Crystal record: SrZnRuO4 (I4mm)

This crystal was derived from SrCaRuO4 (I4mm; itself made from Sr2RuO4 by substitution) by replacing Ca by Zn.

Method
The DFT code relaxed the cell in PBEsol, with the DFT code's soft PAW datasets, plane waves to 420 eV, Gaussian smearing of 0.1 eV. A copy was also relaxed with the machine-learned potential MACE-MPA-0.

Computing times, on virtual CPUs of a shared Intel Xeon (Granite Rapids) server
Method | k-points | One run
PBEsol | 10×10×10 | 34 s on 1 CPU
r2SCAN | 10×10×10 | 3 min on 1 CPU
HSE06 | 5×5×5 | 6.4 min on 1 CPU
MACE-MPA-0 | n/a | under 1 s on 1 CPU
One run is the wall time to compute the 7-atom cell from scratch, at fixed geometry with those k-points, plus any analysis of its bands, orbitals and charges, which differs between methods.

A machine-learned potential finds that this structure, once disturbed, distorts and gains at least 173 meV per atom. The density of states is a broadened average over interpolated bands, and can be 20% or more from the value at the Fermi level itself.

Structure
Tetragonal, I4mm (No. 107), with a = 3.767 Å, c = 12.272 Å
O 2a (0, 0, 0.1768), 2a (0, 0, 0.8403), 4b (0, 1/2, 0.0010)
Zn 2a (0, 0, 0.3317)
Sr 2a (0, 0, 0.6506)
Ru 2a (0, 0, 0.9986)

Stability
At 0 K, MACE-MPA-0 finds it unstable, with imaginary vibration at the zone centre (down to 201i cm⁻¹).

Properties
Property | PBEsol | MACE-MPA-0
Formation energy (eV/atom) | −1.443 | −1.508
Volume per atom (Å³) | 12.44 | 13.21
Density of states at E_F (states/eV per atom) | 0.46 | n/a

It has no band gap in PBEsol, and the states at the Fermi level are mainly Ru d and O p.